Relaxed structures: ScTa4Fe5

Films of ScTa4Fe5 were cut with (110) or (101) faces. Each has the bulk's composition, and bare surfaces. Indices refer to the conventional cell of the ordered crystal (P4/mmm). On the cubic axes of the simpler crystal in which Sc and Ta aren't told apart, (110) is of the type {110} and (101) is of the type {510}. The in-plane lattice was held at the bulk's, and all atoms relaxed.

ScTa4Fe5 (P4/mmm), spin-polarized, relaxed in r2SCAN:
{"group": "P4/mmm", "cell": {"a": 3.061, "c": 15.485}, "sites": [["Fe", "1d", 0.5, 0.5, 0.5], ["Fe", "2h", 0.5, 0.5, 0.1122], ["Fe", "2h", 0.5, 0.5, 0.3032], ["Sc", "1a", 0, 0, 0], ["Ta", "2g", 0, 0, 0.2014], ["Ta", "2g", 0, 0, 0.4008]]}

The (101) surface of ScTa4Fe5 (P4/mmm), 8.9 Å film, spin-polarized, relaxed in PBEsol:
30
Lattice="15.5551 0 0 0 3.0264 0 0 0 21.3163" pbc="T T F"
Fe 1.502 1.513 6.522
Ta 8.894 0 6.735
Fe 4.238 1.513 7.238
Ta 11.849 0 7.316
Sc 15.001 0 7.523
Fe 7.405 1.513 7.855
Ta 2.466 0 8.166
Fe 10.131 1.513 8.378
Ta 5.458 0 8.674
Fe 13.017 1.513 8.813
Fe 0.717 1.513 9.413
Ta 8.384 0 9.641
Fe 3.662 1.513 10.008
Ta 11.388 0 10.204
Sc 14.377 0 10.658
Fe 6.6 1.513 10.658
Ta 1.811 0 11.112
Fe 9.538 1.513 11.308
Ta 4.816 0 11.676
Fe 12.483 1.513 11.903
Fe 0.183 1.513 12.503
Ta 7.742 0 12.642
Fe 3.069 1.513 12.938
Ta 10.733 0 13.15
Fe 5.795 1.513 13.462
Sc 13.754 0 13.793
Ta 1.351 0 14
Fe 8.962 1.513 14.078
Ta 4.306 0 14.581
Fe 11.698 1.513 14.795

The (101) surface of ScTa4Fe5 (P4/mmm), 8.9 Å film, spin-polarized, relaxed in r2SCAN (doubtful):
30
Lattice="15.7851 0 0 0 3.0606 0 0 0 21.3163" pbc="T T F"
Fe 1.709 1.53 6.425
Ta 9.207 0 6.63
Fe 4.386 1.53 6.973
Ta 11.956 0 7.192
Sc 15.22 0 7.531
Fe 7.32 1.53 7.611
Ta 2.488 0 8.255
Fe 10.241 1.53 8.38
Fe 13.184 1.53 8.747
Ta 5.494 0 8.793
Fe 0.757 1.53 9.402
Ta 8.466 0 9.523
Fe 3.729 1.53 10.049
Ta 11.546 0 10.121
Sc 14.59 0 10.658
Fe 6.697 1.53 10.658
Ta 1.849 0 11.195
Fe 9.665 1.53 11.267
Ta 4.929 0 11.793
Fe 12.638 1.53 11.914
Ta 7.901 0 12.523
Fe 0.211 1.53 12.57
Fe 3.154 1.53 12.936
Ta 10.907 0 13.061
Fe 6.075 1.53 13.705
Sc 13.96 0 13.785
Ta 1.439 0 14.124
Fe 9.009 1.53 14.344
Ta 4.188 0 14.686
Fe 11.686 1.53 14.891
